Relaxed structures: MoO2

Films of MoO2 with (001) faces were cut to different thicknesses. Each has the bulk's composition, and bare surfaces. The in-plane lattice was held at the bulk's, and all atoms relaxed.

MoO2 (P42/mnm), spin-polarized, relaxed in PBEsol (VASP):
{"group": "P4_2/mnm", "cell": {"a": 4.62, "c": 3.163}, "sites": [["Mo", "2b", 0, 0, 0.5], ["O", "4g", 0.1951, 0.8049, 0]]}

The (001) surface of MoO2 (P42/mnm), 4.7 Å film, spin-polarized, relaxed in PBEsol (VASP):
9
Lattice="4.6197 0 0 0 4.6197 0 0 0 16.1626" pbc="T T F"
O 1.323 1.323 6.701
O 3.297 3.297 6.701
Mo 0 0 6.847
O 3.616 1.004 8.081
Mo 2.31 2.31 8.081
O 1.004 3.616 8.081
Mo 0 0 9.316
O 1.323 1.323 9.462
O 3.297 3.297 9.462

The (001) surface of MoO2 (P42/mnm), 6.3 Å film, spin-polarized, relaxed in PBEsol (VASP):
12
Lattice="4.6197 0 0 0 4.6197 0 0 0 17.7438" pbc="T T F"
O 1.236 1.236 6.551
O 3.384 3.384 6.551
Mo 0 0 7.146
Mo 2.31 2.31 7.962
O 3.616 1.004 8.371
O 1.004 3.616 8.371
O 1.306 1.306 9.372
O 3.314 3.314 9.372
Mo 0 0 9.782
Mo 2.31 2.31 10.598
O 3.546 1.074 11.192
O 1.074 3.546 11.192

The (001) surface of MoO2 (P42/mnm), 7.9 Å film, spin-polarized, relaxed in PBEsol (VASP):
15
Lattice="4.6197 0 0 0 4.6197 0 0 0 19.325" pbc="T T F"
O 1.298 1.299 6.666
O 3.322 3.322 6.666
Mo 0 0 7.043
Mo 2.31 2.31 7.968
O 3.616 1.004 8.298
O 1.003 3.617 8.298
Mo 0 0 9.663
O 1.425 1.425 9.663
O 3.195 3.195 9.663
O 3.616 1.004 11.028
O 1.003 3.617 11.028
Mo 2.31 2.31 11.357
Mo 0 0 12.282
O 1.298 1.299 12.659
O 3.322 3.322 12.659
